Relaxed structures: WAlN2

In WAlN2, every W atom was replaced by Nb or Mo. Each began in the structure of WAlN2, and the atoms and the lattice relaxed within its symmetry.

NbAlN2 (P3m1), relaxed in r2SCAN:
{"group": "P3m1", "cell": {"a": 3.145, "c": 5.588}, "sites": [["Al", "1b", "1/3", "2/3", 0.3782], ["N", "1b", "1/3", "2/3", 0.0356], ["N", "1c", "2/3", "1/3", 0.4764], ["Nb", "1c", "2/3", "1/3", 0.8598]]}

NbAlN2 (P3m1), held on the lattice of WAlN2, relaxed in r2SCAN:
{"group": "P3m1", "cell": {"a": 2.976, "c": 5.769}, "sites": [["Al", "1b", "1/3", "2/3", 0.3687], ["N", "1b", "1/3", "2/3", 0.0513], ["N", "1c", "2/3", "1/3", 0.4881], ["Nb", "1c", "2/3", "1/3", 0.8419]]}

NbAlN2 (P3m1), held on the lattice of WAlN2, relaxed in PBEsol:
{"group": "P3m1", "cell": {"a": 2.97, "c": 5.766}, "sites": [["Al", "1b", "1/3", "2/3", 0.3696], ["N", "1b", "1/3", "2/3", 0.0481], ["N", "1c", "2/3", "1/3", 0.489], ["Nb", "1c", "2/3", "1/3", 0.8433]]}
